Relaxed structures: Pb4Cd4S7Se

In Pb4Cd4S7Se, every Cd atom was replaced by Mg, Zn or Hg. Each began in the structure of Pb4Cd4S7Se, and the atoms and the lattice relaxed within its symmetry.

Pb4Hg4S7Se (Cm), held on the lattice of Pb4Cd4S7Se, relaxed in PBEsol (VASP):
{"group": "Cm", "cell": {"a": 16.775, "b": 8.758, "c": 6.162, "beta": 90.17}, "sites": [["Hg", "2a", 0.3271, 0.5, 0.509], ["Hg", "2a", 0.3431, 0, 0.5096], ["Hg", "4b", 0.4179, 0.2512, 0.0153], ["Pb", "2a", 0.1749, 0, 0.0607], ["Pb", "2a", 0.175, 0.5, 0.0458], ["Pb", "4b", 0.072, 0.2537, 0.5447], ["S", "2a", 0.1784, 0.5, 0.5942], ["S", "2a", 0.3478, 0.5, 0.0945], ["S", "2a", 0.3492, 0, 0.0909], ["S", "4b", 0.0704, 0.2504, 0.0895], ["S", "4b", 0.4013, 0.2556, 0.597], ["Se", "2a", 0.1815, 0, 0.5861]]}
